Tetragonal Ta2InAl from first principles

Ta2InAl was built from Zr2InAl (I-4m2) by replacing Zr by Ta.

How was it computed?
Our DFT code relaxed the cell in r2SCAN, with our DFT code's soft PAW datasets, plane waves to 500 eV, Gaussian smearing of 0.1 eV. A copy was also relaxed with PBEsol (our DFT code).

Computing times, on virtual CPUs of a shared AMD EPYC server
Method | k-points | One run
r2SCAN (our DFT code) | 10×10×10 | 60 s on 1 CPU
PBEsol (our DFT code) | 10×10×10 | 35 s on 1 CPU
mBEEF (VASP) | 10×10×10 | not given
SCAN (VASP) | 10×10×10 | not given
HSE06 (our DFT code) | 8×8×8 | 55 s on 4 CPUs
HISS+SOC (our DFT code) | 8×8×8 | 2.2 min on 12 CPUs
One run is the wall time to compute the 4-atom cell from scratch, at fixed geometry with those k-points, plus any analysis of its bands, orbitals and charges, which differs between methods.

The plasma energy is the unscreened one, from the bands' slopes on the Fermi surface, which was sampled on a fine grid of its own, and not on the k-mesh. It is not the plasmon's energy, which is shifted by transitions between bands. Among metals that have been measured, Drude fits to optical data mostly come within 10% of such values for simple and noble metals. They are up to about 40% lower for transition metals and their compounds, and lower still for strongly correlated ones. The mean over directions is a root mean square, and can be far from the value in any one direction: here the values in the basal plane and along c differ by a factor of up to 1.6. Spin-orbit coupling can matter with Ta: in tests on metals with 5d elements, it lowered the plasma energy by 5% typically and 17% at most. The resistivity is only the part that phonons cause in a perfect, ordered crystal, by the Boltzmann equation with harmonic phonons and no thermal expansion. In tests, half of 74 compounds measured 1.1 to 2 times r2SCAN's value, or 1.2 to 2.1 times PBEsol's, in part from their defects. A quarter measured more, carbides often several times as much, and a few about a third less than was computed. Spin-orbit coupling is left out, and can matter with Ta: in tests with Ta, W, Re, Ir and Pt, leaving it out put the resistivity 4 to 36% low. The mean over directions is the inverse of the mean conductivity, and is near a polycrystal's value.

Where are the atoms?
The crystal is tetragonal, I-4m2 (No. 119), with a = 4.059 Å, c = 8.775 Å. Its sites are Al 2c (0, 1/2, 1/4); Ta 2a (0, 0, 0), 2d (1/2, 0, 1/4); In 2b (0, 0, 1/2).

What is known of its stability?
At 0 K, r2SCAN finds no imaginary vibration in a supercell of 256 atoms, though the machine-learned potential MACE-MPA-0 finds almost no stiffness against one strain. In r2SCAN it is unstable against its elements.

What does the calculation predict?
Method | Formation energy (eV/atom) | Volume per atom (Å³) | Resistivity from phonons at 300 K (mean over directions), in μΩ cm | Drude plasma energy (mean over directions), in eV
r2SCAN | 0.029 | 18.08 | 31.2 | 4.48
PBEsol | 0.067 | 17.80 | 35.4 | 4.28

It has no band gap in r2SCAN, and the states at the Fermi level are mainly Ta d. It has none in HSE06 or HISS+SOC either.